Relaxed structures: MoSSe

Sheets with different numbers of layers were taken from layered MoSSe, stacked as in the bulk. Each sheet stands free in vacuum, and its atoms and in-plane lattice relaxed.

MoSSe (Cm), relaxed in PBE+D3(BJ) (GPAW):
{"group": "Cm", "cell": {"a": 12.51, "b": 3.216, "c": 9.618, "beta": 120.99}, "sites": [["Mo", "2a", 0.0585, 0.5, 0.1138], ["Mo", "2a", 0.2248, 0, 0.4462], ["Mo", "2a", 0.3882, 0.5, 0.772], ["S", "2a", 0.1679, 0.5, 0.5833], ["S", "2a", 0.2227, 0, 0.1956], ["S", "2a", 0.3896, 0.5, 0.5236], ["Se", "2a", 0.0662, 0.5, 0.856], ["Se", "2a", 0.3256, 0, 0.9188], ["Se", "2a", 0.4912, 0.5, 0.257]]}

A sheet of MoSSe (Cm), 1 layer, relaxed in PBE+D3(BJ) (GPAW):
9
Lattice="3.2159 0 0 -1.6079 8.3429 0 0 0 16.4083" pbc="T T F"
Se 1.608 0.917 6.485
S 0 3.735 6.627
S 1.608 6.471 6.671
Mo 0 1.894 8.17
Mo 1.608 4.618 8.193
Mo 0 7.393 8.201
S 0 3.708 9.735
Se 1.608 0.953 9.868
Se 1.608 6.463 9.918

A sheet of MoSSe (Cm), 2 layers, relaxed in PBE+D3(BJ) (GPAW):
18
Lattice="3.2155 0 0 -1.6078 8.3442 0 0 0 22.595" pbc="T T F"
Se 1.608 0.922 6.472
S 0 3.74 6.619
S 1.608 6.469 6.655
Mo 0 1.898 8.159
Mo 1.608 4.621 8.185
Mo 0 7.393 8.181
S 0 3.713 9.728
Se 1.608 0.946 9.844
Se 1.608 6.471 9.901
Se 0 1.902 12.699
S 1.608 4.699 12.824
S 0 7.45 12.868
Mo 0 0.025 14.398
Mo 1.608 2.869 14.38
Mo 0 5.592 14.384
S 1.608 4.69 15.933
Se 0 1.923 16.075
Se 0 7.437 16.111
